InGa3PAs2Sb (P1)

This crystal was built from Ga4PAs2Sb (I-4; itself made from GaSb by substitution) by replacing 25% of the Ga by Al in an ordered pattern, then replacing Al by In.

VASP relaxed the cell in HSE06, with PBE PAW potentials (P, Ga_d, As, In_d, Sb_GW), a 520 eV cutoff, Gaussian smearing of 0.02 eV, 25% exact exchange screened at 0.2 1/Å, and energies, forces and stresses corrected to twice the k-points along each axis by r2SCAN's change. A copy was also relaxed with r2SCAN (VASP).

Computing times, on virtual CPUs of a shared Intel Xeon server
Method | k-points | One run
HSE06 (VASP) | 3×3×3 | 9.7 min on 16 CPUs
r2SCAN (VASP) | 6×6×6 | 3.8 min on 8 CPUs
LAK (VASP) | 6×6×6 | 7.4 min on 6 CPUs
MVS (VASP) | 6×6×6 | 4.8 min on 6 CPUs
HSE12s (VASP) | 3×3×3 | 7.1 min on 16 CPUs
One run is the wall time to compute the 8-atom cell from scratch, at fixed geometry with those k-points, plus any analysis of its bands, orbitals and charges, which differs between methods. Semilocal runs correct the energies, forces and stresses of HSE06 (VASP) and HSE12s (VASP) for a coarse k-mesh, and a single run's time leaves them out.

Spin-orbit coupling is left out of the properties listed below, though the crystal holds Sb. The formation energy's elemental references include orthorhombic P. The HSE06 k-mesh is coarse, which can put its gap about 0.05 eV off.

data_InGa3PAs2Sb
_symmetry_space_group_name_H-M 'P1'
_symmetry_Int_Tables_number 1
_cell_length_a 5.838
_cell_length_b 5.84
_cell_length_c 7.123
_cell_angle_alpha 113.88
_cell_angle_beta 114.03
_cell_angle_gamma 90.18
loop_
_atom_site_label
_atom_site_fract_x
_atom_site_fract_y
_atom_site_fract_z
P1 0.7433 0.2666 0.5089
In1 0.8633 0.8752 0.2618
Ga1 0.3998 0.3871 0.2644
Ga2 0.613 0.1367 0.7378
Ga3 0.1228 0.6011 0.7379
As1 0.4832 0.4829 0.9898
As2 0.2667 0.7429 0.5085
Sb1 0.0078 0.0075 0.9909

Band gap (eV): HSE06 gives 0.91, r2SCAN gives 0.53
Formation energy (eV/atom): HSE06 gives −0.360, r2SCAN gives −0.359
Volume per atom (Å³): HSE06 gives 24.83, r2SCAN gives 24.88

In HSE06 the gap is direct; the valence edge is mainly As p and Sb p. LDA in the program GPAW disagrees on the band gap, giving 0.00 eV. MVS in the program VASP disagrees on the band gap, giving 1.44 eV. The tight-binding model GFN1-xTB has no result, as it failed a test of convergence.

At 0 K, the machine-learned potential PET-OMAD-S finds no imaginary vibration in a supercell of 64 atoms.